Relaxed structures: LaYTa2O8

One point defect at a time was put into LaYTa2O8: Y-on-Ta antisite (site 2 of 2); Ta interstitial. The perfect cell has 24 atoms. Its lattice was held, and the atoms relaxed.

A neutral Y-on-Ta antisite (site 2 of 2) in LaYTa2O8 (P2), 24-atom cell, spin-polarized, relaxed in PBEsol (VASP):
24
Lattice="4.5689 0 5.3212 -5.1975 5.5546 0.0214 -5.1975 -5.5546 0.0214" pbc="T T T"
Ta -7.796 -1.742 0.032
Y -2.599 -1.649 0.011
Y -5.11 -4.214 0.061
O -6.615 -0.448 0.757
O -1.211 -0.259 0.838
O -1.582 2.447 1.338
O -3.947 3.08 1.253
O -4.002 -2.602 1.381
O -6.729 2.381 1.522
O -4.034 0.45 1.737
O -3.969 -5.127 1.879
Ta -2.912 1.723 2.638
Ta -2.914 -3.831 2.726
La -5.512 -1.306 2.693
La -0.314 -1.277 2.671
O -1.857 0.428 3.485
O -1.792 -5.104 3.627
O -4.295 2.381 3.864
O 0.954 2.447 4.004
O -1.825 2.953 3.983
O -1.879 -2.474 4.111
O 0.583 -0.259 4.504
O -4.409 -0.448 4.628
Y -0.717 1.341 5.303
